Relaxed structures: Cu2HgSiSe2Te2

In Cu2HgSiSe2Te2, every Cu atom was replaced by Li or Au. Each began in the structure of Cu2HgSiSe2Te2, and the atoms and the lattice relaxed within its symmetry.

Cu2HgSiSe2Te2 (Fmm2), relaxed in LDA (GPAW):
{"group": "Fmm2", "cell": {"a": 8.255, "b": 8.303, "c": 11.165}, "sites": [["Cu", "8b", 0.25, 0.25, 0.0008], ["Hg", "4a", 0, 0, 0.2369], ["Se", "8d", 0.2252, 0, 0.6041], ["Si", "4a", 0, 0, 0.7288], ["Te", "8c", 0, 0.2286, 0.8761]]}

Cu2HgSiSe2Te2 (Fmm2), relaxed in mBEEF (VASP):
{"group": "Fmm2", "cell": {"a": 8.443, "b": 8.451, "c": 11.314}, "sites": [["Cu", "8b", 0.25, 0.25, 0.4967], ["Hg", "4a", 0, 0, 0.2485], ["Se", "8d", 0.2219, 0, 0.6069], ["Si", "4a", 0, 0, 0.7246], ["Te", "8c", 0, 0.2231, 0.8737]]}

Li2HgSiSe2Te2 (Fmm2), relaxed in PBEsol (our DFT code):
{"group": "Fmm2", "cell": {"a": 8.27, "b": 8.618, "c": 11.89}, "sites": [["Hg", "4a", 0, 0, 0.241], ["Li", "8b", 0.25, 0.25, 0.0071], ["Se", "8d", 0.2215, 0, 0.611], ["Si", "4a", 0, 0, 0.7268], ["Te", "8c", 0, 0.2235, 0.8618]]}

Au2HgSiSe2Te2 (Fmm2), unstable to distortion according to a learned potential, relaxed in PBEsol (our DFT code):
{"group": "Fmm2", "cell": {"a": 8.709, "b": 8.719, "c": 11.62}, "sites": [["Au", "8b", 0.25, 0.25, 0.4992], ["Hg", "4a", 0, 0, 0.2439], ["Se", "8d", 0.2239, 0, 0.6156], ["Si", "4a", 0, 0, 0.7244], ["Te", "8c", 0, 0.2246, 0.8648]]}

Au2HgSiSe2Te2 (Fmm2), unstable to distortion according to a learned potential, relaxed in LDA (GPAW):
{"group": "Fmm2", "cell": {"a": 8.632, "b": 8.632, "c": 11.529}, "sites": [["Au", "8b", 0.25, 0.25, 0.0019], ["Hg", "4a", 0, 0, 0.7584], ["Se", "8c", 0, 0.2249, 0.3835], ["Si", "4a", 0, 0, 0.2738], ["Te", "8d", 0.2266, 0, 0.1347]]}

Au2HgSiSe2Te2 (Fmm2), unstable to distortion according to a learned potential, relaxed in mBEEF (VASP):
{"group": "Fmm2", "cell": {"a": 8.682, "b": 8.855, "c": 11.613}, "sites": [["Au", "8b", 0.25, 0.25, 0.0096], ["Hg", "4a", 0, 0, 0.7453], ["Se", "8c", 0, 0.2183, 0.3828], ["Si", "4a", 0, 0, 0.2777], ["Te", "8d", 0.2215, 0, 0.1323]]}
